Relaxed structures: ZrTe

In ZrTe, a fraction x of the Te atoms was replaced by Se. Every composition used one cell of 6 atoms with 3 of these sites, and the atoms and the lattice relaxed.

ZrTe (P-6m2), relaxed in optPBE-vdW (VASP):
{"group": "P-6m2", "cell": {"a": 3.815, "c": 3.912}, "sites": [["Te", "1d", "1/3", "2/3", 0.5], ["Zr", "1a", 0, 0, 0]]}

Zr3Te2Se (R32), relaxed in optPBE-vdW (VASP):
{"group": "R32", "cell": {"a": 6.49, "c": 11.506}, "sites": [["Se", "3b", 0, 0, 0.5], ["Te", "6c", 0, 0, 0.1616], ["Zr", "9d", 0, 0.6532, 0]]}

Zr3TeSe2 (R32), relaxed in PBEsol (VASP):
{"group": "R32", "cell": {"a": 6.251, "c": 11.068}, "sites": [["Se", "6c", 0, 0, 0.1706], ["Te", "3b", 0, 0, 0.5], ["Zr", "9d", 0, 0.6796, 0]]}

Zr3TeSe2 (R32), relaxed in optPBE-vdW (VASP):
{"group": "R32", "cell": {"a": 6.365, "c": 11.258}, "sites": [["Se", "6c", 0, 0, 0.1703], ["Te", "3b", 0, 0, 0.5], ["Zr", "9d", 0, 0.6797, 0]]}

ZrSe (P-6m2), relaxed in r2SCAN (VASP):
{"group": "P-6m2", "cell": {"a": 3.579, "c": 3.627}, "sites": [["Se", "1d", "1/3", "2/3", 0.5], ["Zr", "1a", 0, 0, 0]]}

ZrSe (P-6m2), relaxed in optPBE-vdW (VASP):
{"group": "P-6m2", "cell": {"a": 3.593, "c": 3.668}, "sites": [["Se", "1d", "1/3", "2/3", 0.5], ["Zr", "1a", 0, 0, 0]]}
